Relaxed structures: BaCu2GeSe4

In BaCu2GeSe4, one Cu atom in 6 was replaced by Hg or Pb. All runs used one cell of 24 atoms, in which the atoms and the lattice relaxed.

BaCu2GeSe4 (P3121), relaxed in r2SCAN:
{"group": "P3_121", "cell": {"a": 6.531, "c": 16.266}, "sites": [["Ba", "3a", 0, 0.4482, "2/3"], ["Cu", "6c", 0.0761, 0.4314, 0.422], ["Ge", "3b", 0, 0.2867, "1/6"], ["Se", "6c", 0.0395, 0.5309, 0.0517], ["Se", "6c", 0.104, 0.7696, 0.4971]]}

BaCu2GeSe4 (P3121), relaxed in PBEsol:
{"group": "P3_121", "cell": {"a": 6.46, "c": 16.102}, "sites": [["Ba", "3a", 0, 0.4551, "2/3"], ["Cu", "6c", 0.0759, 0.4333, 0.4217], ["Ge", "3b", 0, 0.2876, "1/6"], ["Se", "6c", 0.0371, 0.5352, 0.0506], ["Se", "6c", 0.1092, 0.772, 0.4969]]}

Hg substituting for Cu in BaCu2GeSe4 (P3121), 1 in 6, relaxed in r2SCAN:
24
Lattice="6.5603 0.0422 -0.0336 -3.2435 5.6637 0.0435 -0.083 0.0769 16.6914" pbc="T T T"
Se -1.487 3.004 0.811
Cu -0.689 5.226 1.397
Ge 5.604 1.651 2.646
Se 1.421 1.26 2.718
Se 1.407 5.105 2.666
Cu 2.46 3.201 3.741
Se 4.697 2.785 4.527
Ba -0.35 5.684 5.488
Se 1.667 3.1 6.189
Hg -0.368 2.07 7.344
Ge 2.399 4.143 8.43
Se -1.768 4.644 8.448
Se 4.428 0.671 8.462
Cu 2.288 0.541 9.975
Se 1.701 2.808 10.407
Ba 4.991 2.702 11.166
Se 0.02 5.552 12.139
Cu 1.51 3.716 12.712
Ge 1.751 0.09 13.94
Se 0.281 1.974 13.906
Se 3.619 3.876 13.959
Cu 4.782 2.122 15.208
Se 3.244 0.326 15.798
Ba 1.716 3.218 16.648

Hg substituting for Cu in BaCu2GeSe4 (P3121), 1 in 6, relaxed in PBEsol:
24
Lattice="6.4816 0.0488 -0.0376 -3.1986 5.6025 0.0339 -0.0929 0.0427 16.5033" pbc="T T T"
Se -1.499 3.001 0.796
Cu -0.654 5.171 1.367
Ge 5.548 1.649 2.623
Se 1.402 5.032 2.63
Se 1.448 1.246 2.682
Cu 2.446 3.171 3.701
Se 4.647 2.785 4.524
Ba -0.308 5.621 5.402
Se 1.649 3.027 6.097
Hg -0.47 2.151 7.271
Ge 2.354 4.051 8.305
Se -1.747 4.601 8.308
Se 4.329 0.617 8.36
Cu 2.309 0.5 9.863
Se 1.653 2.733 10.288
Ba 4.914 2.683 11.01
Se 0.068 5.48 11.984
Cu 1.483 3.632 12.567
Se 0.238 1.931 13.733
Ge 1.727 0.056 13.78
Se 3.562 3.778 13.783
Cu 4.718 2.082 15.052
Se 3.234 0.281 15.636
Ba 1.667 3.119 16.447

Pb substituting for Cu in BaCu2GeSe4 (P3121), 1 in 6, relaxed in r2SCAN:
24
Lattice="6.669 0.1485 -0.2142 -3.2063 5.6198 0.0403 -0.5329 -0.1927 16.6035" pbc="T T T"
Se -1.417 3.028 0.806
Cu -0.542 5.255 1.311
Se 1.612 5.196 2.505
Se 1.532 1.344 2.622
Ge -0.857 1.627 2.664
Cu 2.659 3.305 3.599
Se 4.901 2.862 4.358
Ba 2.969 0.092 5.299
Se 1.778 3.231 5.958
Pb -0.432 2.023 7.53
Ge 2.265 4.024 8.229
Se -1.967 4.407 8.221
Se 4.146 0.504 8.452
Cu 2.062 0.295 9.804
Se 1.131 2.451 10.148
Ba 4.544 2.568 10.977
Se -0.389 5.257 12.027
Cu 1.076 3.389 12.502
Se 3.231 3.705 13.745
Se -0.159 1.72 13.797
Ge -1.91 5.449 13.858
Cu 4.423 1.944 14.959
Se 2.859 0.132 15.615
Ba 1.374 3.003 16.468

Pb substituting for Cu in BaCu2GeSe4 (P3121), 1 in 6, relaxed in PBEsol:
24
Lattice="6.5857 0.1482 -0.2168 -3.1647 5.5481 0.0455 -0.5383 -0.1807 16.4394" pbc="T T T"
Se -1.429 3.01 0.797
Cu -0.509 5.178 1.286
Se 1.592 5.1 2.492
Se 1.554 1.309 2.581
Ge -0.837 1.608 2.654
Cu 2.645 3.239 3.55
Se 4.842 2.83 4.368
Ba 2.953 0.074 5.224
Se 1.746 3.135 5.861
Pb -0.424 1.982 7.475
Ge 2.2 3.968 8.136
Se -1.963 4.387 8.13
Se 4.029 0.521 8.338
Cu 2.004 0.312 9.719
Se 1.107 2.462 10.082
Ba 4.472 2.588 10.847
Se -0.349 5.237 11.898
Cu 1.06 3.373 12.41
Se 3.169 3.645 13.609
Se -0.2 1.733 13.657
Ge -1.891 5.398 13.722
Cu 4.365 1.934 14.825
Se 2.855 0.132 15.468
Ba 1.332 2.942 16.306
